Relaxed structures: Y3Zn4Al7

One point defect at a time was put into Y3Zn4Al7: Y-on-Al antisite (next to 5 Al, 2 Y and 3 Zn); Zn vacancy (9-fold site). The perfect cell has 28 atoms. Its lattice was held, and the atoms relaxed.

Y3Zn4Al7 (P-1), relaxed in r2SCAN:
{"group": "P-1", "cell": {"a": 4.176, "b": 8.17, "c": 8.3, "alpha": 73.0, "beta": 75.43, "gamma": 75.19}, "sites": [["Al", "1g", 0, 0.5, 0.5], ["Al", "2i", 0.1568, 0.1089, 0.5762], ["Al", "2i", 0.3303, 0.3125, 0.0269], ["Al", "2i", 0.4934, 0.7229, 0.2907], ["Y", "1a", 0, 0, 0], ["Y", "2i", 0.3159, 0.6787, 0.69], ["Zn", "2i", 0.1288, 0.5926, 0.1499], ["Zn", "2i", 0.3422, 0.0467, 0.2708]]}

Y3Zn4Al7 (P-1), relaxed in PBEsol:
{"group": "P-1", "cell": {"a": 4.151, "b": 8.12, "c": 8.256, "alpha": 73.12, "beta": 75.44, "gamma": 75.19}, "sites": [["Al", "1g", 0, 0.5, 0.5], ["Al", "2i", 0.1589, 0.1079, 0.5755], ["Al", "2i", 0.329, 0.3144, 0.0278], ["Al", "2i", 0.4928, 0.7226, 0.2913], ["Y", "1a", 0, 0, 0], ["Y", "2i", 0.3157, 0.6784, 0.6897], ["Zn", "2i", 0.1277, 0.5936, 0.1507], ["Zn", "2i", 0.3409, 0.0475, 0.269]]}

A neutral Y-on-Al antisite (next to 5 Al, 2 Y and 3 Zn) in Y3Zn4Al7 (P-1), 28-atom cell, relaxed in r2SCAN:
28
Lattice="7.8991 2.0881 0.024 -1.9349 -2.0881 -7.7964 0 8.3523 0" pbc="T T T"
Y 5.934 4.176 -7.705
Y 5.922 8.338 -7.736
Al 0.55 4.356 -7.577
Al 0.622 -0.176 -7.532
Zn 2.991 4.133 -6.804
Zn 2.986 -0.008 -6.579
Zn -1.074 4.211 -5.743
Zn -1.004 -0.068 -5.588
Al 4.344 6.324 -5.576
Al 4.358 2.027 -5.498
Y 1.145 2.115 -5.46
Y 1.217 6.193 -5.242
Al 6.028 4.194 -4.471
Al 5.913 8.303 -4.393
Al 3.328 4.241 -4.27
Al 3.041 8.34 -3.948
Al -0.327 4.232 -3.319
Al 0.189 -0.018 -3.184
Y 1.827 2.519 -2.487
Y 4.853 2.105 -2.401
Y 4.641 6.185 -2.338
Al 1.574 5.966 -2.205
Zn 6.993 4.16 -2.106
Zn 6.944 8.395 -1.993
Zn 2.735 8.351 -1.376
Zn 3.05 4.202 -0.681
Al 5.516 4.106 -0.172
Al 5.166 8.382 -0.203

A neutral Y-on-Al antisite (next to 5 Al, 2 Y and 3 Zn) in Y3Zn4Al7 (P-1), 28-atom cell, relaxed in PBEsol:
28
Lattice="7.8503 2.0757 0.016 -1.9153 -2.0757 -7.7582 0 8.3027 0" pbc="T T T"
Y 5.919 4.144 -7.686
Y 5.894 8.293 -7.709
Al 0.62 -0.182 -7.505
Al 0.581 4.333 -7.539
Zn 3.006 4.119 -6.738
Zn 2.976 -0.004 -6.556
Zn -1.056 4.187 -5.729
Zn -0.992 -0.061 -5.577
Al 4.324 6.28 -5.554
Al 4.331 2.031 -5.465
Y 1.146 2.106 -5.445
Y 1.214 6.165 -5.225
Al 5.991 4.169 -4.459
Al 5.893 8.264 -4.373
Al 3.279 4.232 -4.196
Al 3.028 8.29 -3.938
Al -0.306 4.207 -3.31
Al 0.177 -0.026 -3.173
Y 1.805 2.47 -2.482
Y 4.819 2.092 -2.387
Y 4.628 6.16 -2.328
Al 1.58 5.913 -2.21
Zn 6.944 4.136 -2.099
Zn 6.907 8.339 -1.971
Zn 2.706 8.292 -1.385
Zn 3.022 4.169 -0.706
Al 5.475 4.093 -0.177
Al 5.115 8.329 -0.214

A neutral Zn vacancy (9-fold site) in Y3Zn4Al7 (P-1), 28-atom cell, relaxed in r2SCAN:
27
Lattice="7.8991 2.0881 0.024 -1.9349 -2.0881 -7.7964 0 8.3523 0" pbc="T T T"
Y 5.936 -0.003 -7.762
Y -1.923 2.09 -7.775
Al 0.678 -0.274 -7.694
Al 0.674 4.435 -7.673
Zn 3.034 0.002 -6.578
Zn 3.057 4.176 -6.594
Zn -0.988 -0.024 -5.749
Zn -0.979 4.204 -5.707
Al 4.365 2.093 -5.508
Al 4.377 6.261 -5.545
Y 1.187 2.095 -5.445
Y 1.235 6.264 -5.303
Al 5.939 4.169 -4.495
Al 5.927 8.364 -4.453
Al 2.98 0.017 -3.857
Al 2.961 4.163 -3.862
Al -0.015 -0.017 -3.313
Al 0.06 4.189 -3.265
Y 4.741 2.114 -2.39
Y 4.735 6.24 -2.405
Al 1.638 2.071 -2.301
Al 1.604 6.281 -2.251
Zn 6.998 4.178 -2.109
Zn 6.933 8.347 -2.033
Zn 2.914 4.173 -1.03
Al 5.407 4.175 -0.184
Al 5.167 8.355 -0.167

A neutral Zn vacancy (9-fold site) in Y3Zn4Al7 (P-1), 28-atom cell, relaxed in PBEsol:
27
Lattice="7.8503 2.0757 0.016 -1.9153 -2.0757 -7.7582 0 8.3027 0" pbc="T T T"
Al 0.705 -0.317 -7.667
Y 5.899 -0.002 -7.735
Y -1.905 2.076 -7.741
Al 0.705 4.455 -7.646
Zn 3.059 4.153 -6.557
Zn 3.034 0 -6.533
Zn -0.965 -0.024 -5.742
Zn -0.955 4.18 -5.709
Al 4.347 2.079 -5.479
Al 4.358 6.226 -5.532
Y 1.189 2.082 -5.424
Y 1.237 6.228 -5.264
Al 5.92 4.15 -4.481
Al 5.906 8.309 -4.436
Al 2.962 0.014 -3.815
Al 2.945 4.138 -3.841
Al -0.017 -0.016 -3.299
Al 0.049 4.166 -3.259
Y 4.717 2.108 -2.39
Y 4.708 6.197 -2.402
Al 1.631 2.053 -2.294
Al 1.595 6.25 -2.24
Zn 6.954 4.154 -2.092
Zn 6.882 8.297 -2.01
Zn 2.883 4.147 -1.016
Al 5.355 4.148 -0.191
Al 5.073 8.307 -0.194
